Computed properties of InCrCN (P4/mmm)

InCrCN was derived from InTiCN (P4/mmm; itself made from TiN by substitution) by replacing Ti by Cr.

We optimised the atoms and lattice with plane-wave PBE in ABINIT, keeping the symmetry. We then ran rSCAN (VASP) on the result. For comparison we relaxed it with the machine-learned potential SevenNet-0 and AM05 (VASP).

Computing times, on virtual CPUs of a shared server
Method | k-points | One run
PBE (ABINIT) | 12×12×8 | 3.4 min on 16 CPUs
AM05 (VASP) | 12×12×8 | not given
rSCAN (VASP) | 12×12×8 | not given
SevenNet-0 | n/a | under 1 s on 1 CPU
One run is the wall time to compute the 4-atom cell from scratch, at fixed geometry with those k-points, plus any analysis of its bands, orbitals and charges, which differs between methods.

A machine-learned potential finds that this structure, once disturbed, distorts and gains at least 327 meV per atom. The density of states is a broadened average over interpolated bands, and can be 20% or more from the value at the Fermi level itself. The formation energy's elemental references include diamond-cubic C. The Fermi velocity is from interpolated bands, which at times puts it 10 to 20% too low. The spins were started parallel, and another order may lie lower.

Property | PBE | SevenNet-0 | rSCAN | AM05
Formation energy (eV/atom) | 0.768 | 0.612 | n/a | n/a
Spin moment per atom (μB) | 0.61 | n/a | 0.62 | 0.60
Volume per atom (Å³) | 11.64 | 11.74 | n/a | 11.14
Bulk modulus (GPa) | n/a | 196 | n/a | n/a
Density of states at E_F (states/eV per atom) | 0.50 | n/a | 0.38 | 0.58
Mean Fermi velocity (10⁵ m/s) | 3.8 | n/a | 4.7 | 3.4

It has no band gap in PBE, and the states at the Fermi level are mainly Cr d and N p.

At 0 K, SevenNet-0 finds it unstable, with imaginary vibration at the zone centre (down to 272i cm⁻¹). In PBE it is unstable against its elements.

{"space_group": "P4/mmm (No. 123)", "abc_angstrom": [3.191, 3.191, 4.574], "angles": [90, 90, 90], "sites": [["C", "1b", 0, 0, 0.5], ["N", "1c", 0.5, 0.5, 0], ["Cr", "1a", 0, 0, 0], ["In", "1d", 0.5, 0.5, 0.5]]}